PtCo5 (P-62m)

PtCo5 was built from IrCo5 (P-62m) by replacing Ir by Pt.

VASP relaxed the cell in PBEsol, with PBE PAW potentials (Co, Pt), a 450 eV cutoff, Gaussian smearing of 0.1 eV. That geometry also served for the hybrid HSE06 (our DFT code).

Computing times, on virtual CPUs of a shared AMD EPYC server
Method | k-points | One run
PBEsol (VASP) | 10×10×10 | not given
r2SCAN+rVV10 (our DFT code) | 10×10×10 | 1.9 min on 2 CPUs
HSE06 (our DFT code) | 8×8×8 | 2.3 min on 8 CPUs
PBEsol+DMFT (w2dynamics) | 16×16×16 | not given
One run is the wall time to compute the 6-atom cell from scratch, at fixed geometry with those k-points, plus any analysis of its bands, orbitals and charges, which differs between methods. DMFT's k-points and times are for primitive cells, which can have fewer atoms, and one run covers its bands and all the iterations of its loop.

The anisotropy is the energy with the spins across an axis, as a mean over such directions, less that with them along it. Here that axis is the crystal's main axis of symmetry. It is the spin-orbit part alone, with no dipolar or shape energy, for a perfectly ordered crystal at 0 K, from the magnetic force theorem on a finer k-mesh than the one listed (in the first method, 17×17×16). In tests on 17 metals, PBEsol gave the measured sign for 16, but came within a factor of two for only 10. HSE06 tends to make a metal's bands too wide and its moments too large, so a GGA is often nearer to measurement. Bulk PtCo5 was computed with parallel spins. At its relaxed geometry under PBEsol, the lower of two antiparallel starts ends about 140 meV per magnetic atom higher, and no other order was tried.

Hexagonal, P-62m (No. 189), with a = 4.385 Å, c = 4.046 Å
Co 2c (1/3, 2/3, 0), 3g (0, 0.3467, 1/2)
Pt 1a (0, 0, 0)

Formation energy (eV/atom): PBEsol gives −0.036
Spin moment per atom (μB): PBEsol gives 1.42, HSE06 gives 1.68
Volume per atom (Å³): PBEsol gives 11.23
Magnetocrystalline anisotropy (positive for an easy axis), in meV/atom: PBEsol gives 0.037

It has no band gap in PBEsol, and the states at the Fermi level are mainly Co d. It has none in HSE06 either. With levels on about a quarter more k-points along each axis than its usual fine mesh, PBEsol gives a magnetocrystalline anisotropy (positive for an easy axis) of 0.055 meV/atom. r2SCAN+rVV10 in our DFT code disagrees on the magnetocrystalline anisotropy (positive for an easy axis), giving 0.188 meV/atom. LDA in the program GPAW disagrees on the magnetocrystalline anisotropy (positive for an easy axis), giving 0.100 meV/atom. Dynamical mean-field theory (PBEsol+DMFT in w2dynamics; U = 7.3 eV and J = 0.88 eV on Co d) describes the paramagnet at 600 K. Such results depend on U and J. The paramagnet is a Fermi liquid. It has a mass enhancement of 2.2 and unscreened d moments of up to 0.8 μB.

At 0 K, PBEsol in our DFT code finds no imaginary vibration at the zone centre.